Relaxed structures: Mg2Ge

Films of Mg2Ge with (10-10) faces were cut to different thicknesses. Each has the bulk's composition, and bare surfaces. The in-plane lattice was held at the bulk's, and all atoms relaxed.

Mg2Ge (P-62m), relaxed in r2SCAN+SOC (our DFT code):
{"group": "P-62m", "cell": {"a": 7.075, "c": 4.125}, "sites": [["Ge", "1a", 0, 0, 0], ["Ge", "2d", "1/3", "2/3", 0.5], ["Mg", "3f", 0, 0.4065, 0], ["Mg", "3g", 0, 0.7437, 0.5]]}

Mg2Ge (P-62m), relaxed in LDA (CP2K):
{"group": "P-62m", "cell": {"a": 7.082, "c": 4.081}, "sites": [["Ge", "1a", 0, 0, 0], ["Ge", "2d", "1/3", "2/3", 0.5], ["Mg", "3f", 0, 0.4045, 0], ["Mg", "3g", 0, 0.7425, 0.5]]}

The (10-10) surface of Mg2Ge (P-62m), 6.2 Å film, relaxed in r2SCAN (our DFT code):
9
Lattice="7.0753 0 0 0 4.1253 0 0 0 17.991" pbc="T T F"
Mg 1.741 0 6.705
Ge 0.074 2.063 7.05
Mg 4.534 2.063 7.311
Ge 3.653 0 8.995
Mg 6.531 0 8.995
Mg 1.883 2.063 8.995
Mg 4.534 2.063 10.68
Ge 0.074 2.063 10.941
Mg 1.741 0 11.286

The (10-10) surface of Mg2Ge (P-62m), 6.2 Å film, relaxed in PBEsol (our DFT code):
9
Lattice="7.1033 0 0 0 4.087 0 0 0 17.991" pbc="T T F"
Mg 1.786 0 6.697
Ge 0.066 2.043 7.034
Mg 4.535 2.043 7.293
Ge 3.664 0 8.995
Mg 6.543 0 8.995
Mg 1.881 2.043 8.995
Mg 4.535 2.043 10.698
Ge 0.066 2.043 10.957
Mg 1.786 0 11.294

The (10-10) surface of Mg2Ge (P-62m), 6.2 Å film, relaxed in r2SCAN+SOC (our DFT code):
9
Lattice="7.0747 0 0 0 4.1258 0 0 0 17.991" pbc="T T F"
Mg 1.74 0 6.706
Ge 0.074 2.063 7.052
Mg 4.533 2.063 7.311
Ge 3.654 0 8.995
Mg 6.53 0 8.995
Mg 1.884 2.063 8.995
Mg 4.533 2.063 10.68
Ge 0.074 2.063 10.939
Mg 1.74 0 11.285

The (10-10) surface of Mg2Ge (P-62m), 12.3 Å film, relaxed in r2SCAN (our DFT code):
18
Lattice="7.0753 0 0 0 4.1253 0 0 0 24.1432" pbc="T T F"
Mg 1.611 0 6.762
Ge 0.04 2.063 7.02
Mg 4.547 2.063 7.333
Ge 3.596 0 8.832
Mg 6.49 0 9.035
Mg 1.763 2.063 9.071
Mg 4.514 2.063 10.492
Ge 0.047 2.063 11.139
Mg 2.155 0 11.532
Mg 5.693 0 12.611
Ge 3.584 2.063 13.005
Mg 0.977 2.063 13.652
Mg 2.953 0 15.108
Mg 5.301 2.063 15.073
Ge 0.059 0 15.312
Mg 1.01 2.063 16.811
Ge 3.578 2.063 17.123
Mg 5.149 0 17.381

The (10-10) surface of Mg2Ge (P-62m), 12.3 Å film, relaxed in PBEsol (our DFT code):
18
Lattice="7.1033 0 0 0 4.087 0 0 0 24.1432" pbc="T T F"
Mg 1.66 0 6.744
Ge 0.036 2.043 7
Mg 4.553 2.043 7.298
Ge 3.61 0 8.829
Mg 6.511 0 9.014
Mg 1.767 2.043 9.067
Mg 4.529 2.043 10.483
Ge 0.043 2.043 11.136
Mg 2.153 0 11.526
Mg 5.705 0 12.617
Ge 3.594 2.043 13.007
Mg 0.978 2.043 13.66
Mg 2.959 0 15.13
Mg 5.319 2.043 15.076
Ge 0.058 0 15.314
Mg 1.001 2.043 16.845
Ge 3.587 2.043 17.143
Mg 5.212 0 17.399

The (10-10) surface of Mg2Ge (P-62m), 12.3 Å film, relaxed in r2SCAN+SOC (our DFT code):
18
Lattice="7.0747 0 0 0 4.1258 0 0 0 24.1432" pbc="T T F"
Mg 1.61 0 6.762
Ge 0.04 2.063 7.02
Mg 4.546 2.063 7.332
Ge 3.596 0 8.832
Mg 6.49 0 9.035
Mg 1.763 2.063 9.071
Mg 4.514 2.063 10.492
Ge 0.047 2.063 11.139
Mg 2.155 0 11.532
Mg 5.692 0 12.611
Ge 3.584 2.063 13.005
Mg 0.977 2.063 13.651
Mg 2.952 0 15.109
Mg 5.3 2.063 15.073
Ge 0.059 0 15.311
Mg 1.009 2.063 16.811
Ge 3.577 2.063 17.123
Mg 5.148 0 17.381

The (10-10) surface of Mg2Ge (P-62m), 18.5 Å film, relaxed in r2SCAN (our DFT code):
27
Lattice="7.0753 0 0 0 4.1253 0 0 0 30.2954" pbc="T T F"
Mg 1.597 0 6.759
Ge 0.031 2.063 7.012
Mg 4.547 2.063 7.364
Ge 3.585 0 8.852
Mg 6.477 0 9.055
Mg 1.752 2.063 9.058
Mg 4.49 2.063 10.541
Ge 0.031 2.063 11.106
Mg 2.134 0 11.544
Mg 5.665 0 12.663
Ge 3.565 2.063 13.072
Mg 0.934 2.063 13.601
Ge 0.021 0 15.148
Mg 2.912 0 15.148
Mg 5.279 2.063 15.148
Mg 0.934 2.063 16.695
Ge 3.565 2.063 17.223
Mg 5.665 0 17.633
Mg 2.134 0 18.751
Ge 0.031 2.063 19.189
Mg 4.49 2.063 19.755
Mg 6.477 0 21.24
Mg 1.752 2.063 21.237
Ge 3.585 0 21.443
Mg 4.547 2.063 22.931
Ge 0.031 2.063 23.284
Mg 1.597 0 23.537

The (10-10) surface of Mg2Ge (P-62m), 18.5 Å film, relaxed in PBEsol (our DFT code):
27
Lattice="7.1033 0 0 0 4.087 0 0 0 30.2954" pbc="T T F"
Mg 1.649 0 6.725
Ge 0.021 2.043 6.981
Mg 4.54 2.043 7.306
Ge 3.595 0 8.844
Mg 6.491 0 9.012
Mg 1.755 2.043 9.041
Mg 4.506 2.043 10.515
Ge 0.025 2.044 11.09
Mg 2.134 0 11.518
Mg 5.703 0 12.648
Ge 3.585 2.044 13.063
Mg 0.944 2.044 13.588
Ge 0.024 0 15.148
Mg 2.916 0 15.148
Mg 5.3 2.044 15.148
Mg 0.944 2.044 16.707
Ge 3.585 2.044 17.233
Mg 5.703 0 17.648
Mg 2.134 0 18.777
Ge 0.025 2.044 19.206
Mg 4.506 2.043 19.78
Mg 6.491 0 21.284
Mg 1.755 2.043 21.254
Ge 3.595 0 21.451
Mg 4.54 2.043 22.99
Ge 0.021 2.043 23.314
Mg 1.649 0 23.57

The (10-10) surface of Mg2Ge (P-62m), 18.5 Å film, relaxed in r2SCAN+SOC (our DFT code):
27
Lattice="7.0747 0 0 0 4.1258 0 0 0 30.2954" pbc="T T F"
Mg 1.595 0 6.758
Ge 0.03 2.063 7.013
Mg 4.546 2.063 7.364
Ge 3.585 0 8.852
Mg 6.476 0 9.055
Mg 1.752 2.063 9.058
Mg 4.49 2.063 10.541
Ge 0.03 2.063 11.107
Mg 2.134 0 11.544
Mg 5.665 0 12.663
Ge 3.566 2.063 13.072
Mg 0.935 2.063 13.601
Ge 0.022 0 15.148
Mg 2.913 0 15.148
Mg 5.279 2.063 15.148
Mg 0.935 2.063 16.695
Ge 3.566 2.063 17.224
Mg 5.665 0 17.633
Mg 2.134 0 18.752
Ge 0.03 2.063 19.189
Mg 4.49 2.063 19.755
Mg 6.476 0 21.24
Mg 1.752 2.063 21.237
Ge 3.585 0 21.443
Mg 4.546 2.063 22.932
Ge 0.03 2.063 23.283
Mg 1.595 0 23.537
